Relaxed structures: Y2Ir3AuSi4

One point defect at a time was put into Y2Ir3AuSi4: Si vacancy (site 2 of 3); Au vacancy; Si-on-Au antisite. The perfect cell has 40 atoms. Its lattice was held, and the atoms relaxed.

A neutral Si vacancy (site 2 of 3) in Y2Ir3AuSi4 (C222), 40-atom cell, relaxed in PBEsol:
{"group": "F222", "cell": {"a": 11.652, "b": 11.677, "c": 19.759}, "sites": [["Au", "8i", 0.25, 0.001, 0.25], ["Au", "8j", 0.001, 0.25, 0.25], ["Ir", "4c", 0.25, 0.25, 0.25], ["Ir", "4d", 0.25, 0.25, 0.75], ["Ir", "8g", 0, 0, 0.2509], ["Ir", "16k", 0.1204, 0.1203, 0.4406], ["Ir", "16k", 0.1251, 0.1251, 0.9386], ["Si", "4a", 0, 0, 0], ["Si", "8e", 0.2491, 0, 0.5], ["Si", "8f", 0, 0.2489, 0.5], ["Si", "8h", 0.25, 0.25, 0.0004], ["Si", "16k", 0.1251, 0.1251, 0.8207], ["Si", "16k", 0.1254, 0.1254, 0.3229], ["Y", "16k", 0.1253, 0.1253, 0.62], ["Y", "16k", 0.1262, 0.1262, 0.1194]]}

A neutral Si vacancy (site 2 of 3) in Y2Ir3AuSi4 (C222), 40-atom cell, relaxed in r2SCAN:
{"group": "F222", "cell": {"a": 11.711, "b": 11.74, "c": 19.836}, "sites": [["Au", "8i", 0.25, 0.0008, 0.25], ["Au", "8j", 0.0008, 0.25, 0.25], ["Ir", "4c", 0.25, 0.25, 0.25], ["Ir", "4d", 0.25, 0.25, 0.75], ["Ir", "8g", 0, 0, 0.2509], ["Ir", "16k", 0.1223, 0.1222, 0.4399], ["Ir", "16k", 0.1249, 0.125, 0.9385], ["Si", "4a", 0, 0, 0], ["Si", "8e", 0.2485, 0, 0.5], ["Si", "8f", 0, 0.2483, 0.5], ["Si", "8h", 0.25, 0.25, 0.5006], ["Si", "16k", 0.1251, 0.1251, 0.3224], ["Si", "16k", 0.1253, 0.1253, 0.8208], ["Y", "16k", 0.1248, 0.1247, 0.6195], ["Y", "16k", 0.1262, 0.1262, 0.1192]]}

A neutral Au vacancy in Y2Ir3AuSi4 (C222), 40-atom cell, relaxed in PBEsol:
{"group": "F222", "cell": {"a": 11.652, "b": 11.677, "c": 19.759}, "sites": [["Au", "4c", 0.25, 0.25, 0.25], ["Au", "8g", 0, 0, 0.2502], ["Ir", "8i", 0.25, 0.0019, 0.25], ["Ir", "8j", 0.0017, 0.25, 0.25], ["Ir", "16k", 0.125, 0.125, 0.5668], ["Ir", "16k", 0.1261, 0.1262, 0.0604], ["Si", "4a", 0, 0, 0], ["Si", "4b", 0, 0, 0.5], ["Si", "8e", 0.2461, 0, 0.5], ["Si", "8f", 0, 0.2459, 0.5], ["Si", "8h", 0.25, 0.25, 0.5027], ["Si", "16k", 0.1258, 0.1259, 0.1782], ["Si", "16k", 0.1336, 0.1336, 0.688], ["Y", "16k", 0.1235, 0.1236, 0.8785], ["Y", "16k", 0.1238, 0.1237, 0.3794]]}

A neutral Au vacancy in Y2Ir3AuSi4 (C222), 40-atom cell, relaxed in r2SCAN:
{"group": "F222", "cell": {"a": 11.711, "b": 11.74, "c": 19.836}, "sites": [["Au", "4b", 0, 0, 0.5], ["Au", "8h", 0.25, 0.25, 0.0003], ["Ir", "8e", 0.2489, 0, 0.5], ["Ir", "8f", 0, 0.2487, 0.5], ["Ir", "16k", 0.1241, 0.124, 0.3106], ["Ir", "16k", 0.1247, 0.1248, 0.8165], ["Si", "4c", 0.25, 0.25, 0.25], ["Si", "4d", 0.25, 0.25, 0.75], ["Si", "8g", 0, 0, 0.2478], ["Si", "8i", 0.25, 0.0038, 0.75], ["Si", "8j", 0.0036, 0.25, 0.75], ["Si", "16k", 0.1182, 0.1182, 0.9375], ["Si", "16k", 0.1239, 0.1238, 0.4283], ["Y", "16k", 0.1261, 0.126, 0.1283], ["Y", "16k", 0.1262, 0.1262, 0.6296]]}

A neutral Si-on-Au antisite in Y2Ir3AuSi4 (C222), 40-atom cell, relaxed in PBEsol:
{"group": "F222", "cell": {"a": 11.652, "b": 11.677, "c": 19.759}, "sites": [["Au", "4c", 0.25, 0.25, 0.25], ["Au", "8g", 0, 0, 0.2503], ["Ir", "8i", 0.25, 0.0001, 0.25], ["Ir", "8j", 0.0002, 0.25, 0.75], ["Ir", "16k", 0.1251, 0.1251, 0.0618], ["Ir", "16k", 0.1252, 0.1252, 0.5626], ["Si", "4a", 0, 0, 0], ["Si", "4b", 0, 0, 0.5], ["Si", "4d", 0.25, 0.25, 0.75], ["Si", "8e", 0.2495, 0, 0.5], ["Si", "8f", 0, 0.2494, 0.5], ["Si", "8h", 0.25, 0.25, 0.5002], ["Si", "16k", 0.1249, 0.1251, 0.1793], ["Si", "16k", 0.1278, 0.1277, 0.6806], ["Y", "16k", 0.1244, 0.1244, 0.3803], ["Y", "16k", 0.1266, 0.1267, 0.8781]]}

A neutral Si-on-Au antisite in Y2Ir3AuSi4 (C222), 40-atom cell, relaxed in r2SCAN:
{"group": "F222", "cell": {"a": 11.711, "b": 11.74, "c": 19.836}, "sites": [["Au", "4b", 0, 0, 0.5], ["Au", "8h", 0.25, 0.25, 0.5004], ["Ir", "8e", 0.249, 0, 0], ["Ir", "8f", 0, 0.2495, 0], ["Ir", "16k", 0.1248, 0.1248, 0.8126], ["Ir", "16k", 0.1249, 0.1249, 0.3119], ["Si", "4a", 0, 0, 0], ["Si", "4c", 0.25, 0.25, 0.25], ["Si", "4d", 0.25, 0.25, 0.75], ["Si", "8g", 0, 0, 0.2498], ["Si", "8i", 0.25, 0.0006, 0.75], ["Si", "8j", 0.0005, 0.25, 0.75], ["Si", "16k", 0.1219, 0.122, 0.9306], ["Si", "16k", 0.125, 0.1248, 0.4293], ["Y", "16k", 0.1236, 0.1236, 0.1284], ["Y", "16k", 0.1255, 0.1255, 0.6303]]}
